Fe3Ir2PdNi6 (Pmm2)

Fe3Ir2PdNi6 was modelled from Fe3Co2PdNi6 (Pmm2; itself made from Ni3Fe by substitution) by replacing Co by Ir.

Structure relaxed by PBEsol in our DFT code. Relaxed separately: the hybrid HSE06 (our DFT code) and the machine-learned potential MACE-MPA-0.

Computing times, on virtual CPUs of a shared AMD EPYC server
Method | k-points | One run
PBEsol (our DFT code) | 9×9×3 | 3.4 min on 1 CPU
r2SCAN (VASP) | 9×9×3 | not given
TM (VASP) | 9×9×3 | not given
HSE06 (our DFT code) | 9×9×3 | 2.6 min on 16 CPUs
HSE12s (our DFT code) | 9×9×3 | 2.9 min on 16 CPUs
MACE-MPA-0 | n/a | under 1 s on 1 CPU
PBEsol+DMFT (w2dynamics) | 10×10×4 | not given
One run is the wall time to compute the 12-atom cell from scratch, at fixed geometry with those k-points, plus any analysis of its bands, orbitals and charges, which differs between methods. DMFT's k-points and times are for primitive cells, which can have fewer atoms, and one run covers its bands and all the iterations of its loop.

HSE06 tends to make a metal's bands too wide and its moments too large, so a GGA is often nearer to measurement. Bulk Fe3Ir2PdNi6 was computed with parallel spins. At its relaxed geometry under PBEsol, the lower of two antiparallel starts ends within 15 meV per magnetic atom, so the true order is left open.

The crystal is orthorhombic (Pmm2). Its primitive cell in JSON:
{"lattice_angstrom": [[3.5871, 0.0, 0.0], [0.0, 3.6153, 0.0], [0.0, 0.0, 10.819]], "species": ["Fe", "Fe", "Fe", "Ir", "Ir", "Ni", "Ni", "Ni", "Ni", "Ni", "Ni", "Pd"], "fractional": [[0.0, 0.0, 0.0069], [0.0, 0.0, 0.6657], [0.0, 0.0, 0.3276], [0.5, 0.0, 0.8301], [0.5, 0.5, 0.006], [0.0, 0.5, 0.8304], [0.0, 0.5, 0.4962], [0.5, 0.5, 0.664], [0.0, 0.5, 0.1728], [0.5, 0.0, 0.1734], [0.5, 0.5, 0.3303], [0.5, 0.0, 0.4965]]}

Method | Formation energy (eV/atom) | Spin moment per atom (μB) | Volume per atom (Å³) | Bulk modulus (GPa)
PBEsol | −0.039 | 1.09 | 11.69 | n/a
HSE06 | n/a | 1.43 | n/a | n/a
MACE-MPA-0 | −0.059 | n/a | 12.28 | 214

It has no band gap in PBEsol, and the states at the Fermi level are mainly Ni d and Fe d. It has none in HSE06 either. Dynamical mean-field theory (PBEsol+DMFT in w2dynamics; U = 6.6 eV and J = 0.82 eV on Fe d; U = 8.5 eV and J = 0.93 eV on Ni d; U = 5.1 eV and J = 0.7 eV on Pd d) describes the paramagnet at 600 K. Such results depend on U and J. The paramagnet is a bad metal, in which d electrons of Fe scatter too strongly to form quasiparticles, so it has no mass enhancement. It has unscreened d moments of up to 2.6 μB.

At 0 K, MACE-MPA-0 finds no imaginary vibration in a supercell of 48 atoms.